Relaxed structures: MoO2

Films of MoO2 with (100) faces were cut to different thicknesses. Each has the bulk's composition, and bare surfaces. The in-plane lattice was held at the bulk's, and all atoms relaxed.

The (100) surface of MoO2 (P42/mnm), 4.7 Å film, spin-polarized, relaxed in PBE (VASP):
6
Lattice="4.6704 0 0 0 3.2001 0 0 0 17.1579" pbc="T T F"
O 3.011 1.6 6.425
Mo 2.551 0 7.39
O 1.444 1.6 8.313
O 3.779 0 8.845
Mo 0.216 1.6 9.768
O 0.676 0 10.733

The (100) surface of MoO2 (P42/mnm), 7.0 Å film, spin-polarized, relaxed in PBE (VASP):
9
Lattice="4.6704 0 0 0 3.2001 0 0 0 19.4929" pbc="T T F"
O 2.9 1.6 6.42
Mo 2.424 0 7.403
O 1.343 1.6 8.289
O 3.751 0 8.79
Mo 0 1.6 9.746
O 0.919 0 10.703
O 3.327 1.6 11.204
Mo 2.246 0 12.09
O 1.77 1.6 13.073

The (100) surface of MoO2 (P42/mnm), 9.3 Å film, spin-polarized, relaxed in PBE (VASP):
12
Lattice="4.6704 0 0 0 3.2001 0 0 0 21.828" pbc="T T F"
O 2.936 1.6 6.4
Mo 2.475 0 7.384
O 1.375 1.6 8.24
O 3.78 0 8.748
Mo 0.062 1.6 9.743
O 1.048 0 10.642
O 3.383 1.6 11.186
Mo 2.397 0 12.085
O 1.445 1.6 13.08
O 3.71 0 13.588
Mo 0.14 1.6 14.444
O 0.601 0 15.428

The (100) surface of MoO2 (P42/mnm), 11.7 Å film, spin-polarized, relaxed in PBE (VASP):
15
Lattice="4.6704 0 0 0 3.2001 0 0 0 24.1631" pbc="T T F"
O 2.896 1.6 6.396
Mo 2.433 0 7.395
O 1.354 1.6 8.272
O 3.751 0 8.793
Mo 0.011 1.6 9.744
O 0.914 0 10.633
O 3.254 1.6 11.176
Mo 2.335 0 12.082
O 1.416 1.6 12.987
O 3.756 0 13.53
Mo 4.659 1.6 14.419
O 0.92 0 15.37
O 3.316 1.6 15.891
Mo 2.237 0 16.768
O 1.774 1.6 17.767
